Computed properties of LuMgSn2 (P4/nmm)

LuMgSn2 was derived from LuZnSn2 (P4/nmm) by replacing Zn by Mg.

We optimised the atoms and lattice with plane-wave r2SCAN in our DFT code, keeping the symmetry. For comparison we relaxed it with the hybrid HSE06 (our DFT code), PBEsol (our DFT code) and the machine-learned potential PET-OMAD-S.

Computing times, on virtual CPUs of a shared AMD EPYC server
Method | k-points | One run
r2SCAN (our DFT code) | 8×8×4 | 60 s on 1 CPU
PBEsol (our DFT code) | 8×8×4 | 42 s on 1 CPU
MS-PBEl (VASP) | 8×8×4 | not given
r2SCAN+D3(BJ) (VASP) | 8×8×4 | not given
HSE06 (our DFT code) | 7×7×3 | 36 s on 6 CPUs
PET-OMAD-S | n/a | under 1 s on 1 CPU
One run is the wall time to compute the 8-atom cell from scratch, at fixed geometry with those k-points, plus any analysis of its bands, orbitals and charges, which differs between methods.

r2SCAN: This metal's shear constants change too much with the k-mesh or smearing to give. HSE06 tends to make a metal's bands too wide and its moments too large, so a GGA is often nearer to measurement. The density of states is a broadened average over interpolated bands, and can be 20% or more from the value at the Fermi level itself.

{"space_group": "P4/nmm (No. 129, origin choice 1)", "abc_angstrom": [4.345, 4.345, 10.203], "angles": [90, 90, 90], "sites": [["Mg", "2a", 0, 0, 0], ["Sn", "2b", 0, 0, 0.5], ["Sn", "2c", 0, 0.5, 0.1983], ["Lu", "2c", 0.5, 0, 0.2653]]}

Property | Method and value
Formation energy (eV/atom) | r2SCAN gives −0.432, HSE06 gives −0.444, PBEsol gives −0.464, PET-OMAD-S gives −0.466
Volume per atom (Å³) | r2SCAN gives 24.08, HSE06 gives 24.27, PBEsol gives 23.40, PET-OMAD-S gives 23.66
Bulk modulus (GPa) | r2SCAN gives 61, HSE06 gives 59, PBEsol gives 62, PET-OMAD-S gives 57
Density of states at E_F (states/eV per atom) | r2SCAN gives 0.47, HSE06 gives 0.45, PBEsol gives 0.49
Shear modulus (GPa) | PBEsol gives 35, PET-OMAD-S gives 27
Debye temperature from elasticity (K) | PBEsol gives 247, PET-OMAD-S gives 217

It has no band gap in r2SCAN, and the states at the Fermi level are mainly Sn p and Lu d. It has none in HSE06 either.

At 0 K, PBEsol finds no imaginary vibration at the zone centre.